Relaxed structures: BaCaSn2O6

Biaxial strain was applied to BaCaSn2O6 in the (001) plane. Positive strain is tensile. The atoms and the rest of the lattice relaxed, so that the only stress is the imposed one.

BaCaSn2O6 (P4/mmm), unstable to distortion according to a learned potential, relaxed in LDA (VASP):
{"group": "P4/mmm", "cell": {"a": 4.039, "c": 8.068}, "sites": [["Ba", "1c", 0.5, 0.5, 0], ["Ca", "1d", 0.5, 0.5, 0.5], ["O", "1a", 0, 0, 0], ["O", "1b", 0, 0, 0.5], ["O", "4i", 0, 0.5, 0.2608], ["Sn", "2g", 0, 0, 0.2543]]}

BaCaSn2O6 (P4/mmm), -0.8% biaxial strain in the (001) plane, relaxed in LDA (VASP):
{"group": "P4/mmm", "cell": {"a": 4.007, "c": 8.104}, "sites": [["Ba", "1c", 0.5, 0.5, 0], ["Ca", "1d", 0.5, 0.5, 0.5], ["O", "1a", 0, 0, 0], ["O", "1b", 0, 0, 0.5], ["O", "4i", 0, 0.5, 0.2609], ["Sn", "2g", 0, 0, 0.2544]]}

BaCaSn2O6 (P4/mmm), -1.6% biaxial strain in the (001) plane, relaxed in LDA (VASP):
{"group": "P4/mmm", "cell": {"a": 3.974, "c": 8.142}, "sites": [["Ba", "1c", 0.5, 0.5, 0], ["Ca", "1d", 0.5, 0.5, 0.5], ["O", "1a", 0, 0, 0], ["O", "1b", 0, 0, 0.5], ["O", "4i", 0, 0.5, 0.261], ["Sn", "2g", 0, 0, 0.2546]]}

BaCaSn2O6 (P4/mmm), -2.4% biaxial strain in the (001) plane, relaxed in LDA (VASP):
{"group": "P4/mmm", "cell": {"a": 3.942, "c": 8.182}, "sites": [["Ba", "1c", 0.5, 0.5, 0], ["Ca", "1d", 0.5, 0.5, 0.5], ["O", "1a", 0, 0, 0], ["O", "1b", 0, 0, 0.5], ["O", "4i", 0, 0.5, 0.2611], ["Sn", "2g", 0, 0, 0.2547]]}

BaCaSn2O6 (P4/mmm), -2.4% biaxial strain in the (001) plane, other dimensions held, relaxed in LDA (VASP):
{"group": "P4/mmm", "cell": {"a": 3.942, "c": 8.068}, "sites": [["Ba", "1c", 0.5, 0.5, 0], ["Ca", "1d", 0.5, 0.5, 0.5], ["O", "1a", 0, 0, 0], ["O", "1b", 0, 0, 0.5], ["O", "4i", 0, 0.5, 0.2612], ["Sn", "2g", 0, 0, 0.2544]]}
